Computed properties of Cd2Mg3STe4 (R3m)

This crystal was modelled from Cd2Hg3STe4 (R3m; itself made from HgTe by substitution) by replacing Hg by Mg.

Method
Structure relaxed by r2SCAN in our DFT code. Also run on that structure: the hybrid HSE06 (VASP). Relaxed separately: PBEsol (our DFT code).

Computing times, on virtual CPUs of a shared AMD EPYC server
Method | k-points | One run
r2SCAN (our DFT code) | 6×6×6 | 1.8 min on 1 CPU
r2SCAN (VASP) | 6×6×6 | not given
PBEsol (our DFT code) | 6×6×6 | 83 s on 1 CPU
r2SCAN+rVV10 (VASP) | 6×6×6 | not given
HSE06 (VASP) | 4×4×4 | not given
r2SCAN0 (VASP) | 4×4×4 | not given
One run is the wall time to compute the 10-atom cell from scratch, at fixed geometry with those k-points, plus any analysis of its bands, orbitals and charges, which differs between methods.

Spin-orbit coupling is left out of the properties listed below, though the crystal holds Te. The formation energy's elemental references include the S8 molecule.

Properties
Property | r2SCAN | HSE06 | PBEsol
Band gap (eV) | 1.19 | 1.60 | 0.74
Formation energy (eV/atom) | −0.887 | n/a | −0.672
Volume per atom (Å³) | 32.25 | n/a | 31.62
Bulk modulus (GPa) | n/a | n/a | 40
Harmonic-mean electron mass (m_e) | 0.242 | n/a | 0.180
Harmonic-mean hole mass (m_e) | 0.40 | n/a | 0.33

In r2SCAN the gap is direct; the valence edge is mainly Te p. r2SCAN0 typically makes a semiconductor's gap 0.7 eV too wide. The hybrid r2SCAN0 in the program VASP disagrees on the band gap, giving 2.51 eV. Local-orbital PBEsol in the program CP2K has no result, as it failed a test of convergence.

Stability
At 0 K, r2SCAN finds no imaginary vibration at the zone centre, though PBEsol finds a vibration that is very soft or unstable.

Structure
The crystal is trigonal (R3m). Its primitive cell in extended XYZ format, in Å:
10
Lattice="-2.2497 3.8966 0 2.2497 3.8966 0 -2.2497 -1.2989 -18.395" pbc="T T T"
S 0 2.598 -10.165
Cd 0 2.598 -7.624
Cd -2.25 3.897 -10.807
Te -2.25 3.897 -2.791
Te 0 5.196 -6.563
Te -2.25 3.897 -13.646
Te -2.25 1.299 -17.407
Mg 0 2.598 -18.39
Mg 0 5.196 -3.771
Mg -2.25 1.299 -14.609

Mg has 4 Te at 2.77 to 2.80 Å.